Relaxed structures: ScInS2Te

In ScInS2Te, every Sc atom was replaced by As or Bi. Each began in the structure of ScInS2Te, and the atoms and the lattice relaxed within its symmetry.

AsInS2Te (Imm2), held on the lattice of ScInS2Te, relaxed in PBE:
{"group": "Imm2", "cell": {"a": 7.67, "b": 7.885, "c": 11.147}, "sites": [["As", "4d", 0, 0.2129, 0.8367], ["In", "4c", 0.2294, 0.5, 0.5945], ["S", "4c", 0.2476, 0, 0.8684], ["S", "4d", 0, 0.2622, 0.6185], ["Te", "2a", 0, 0, 0.2559], ["Te", "2b", 0, 0.5, 0.9747]]}
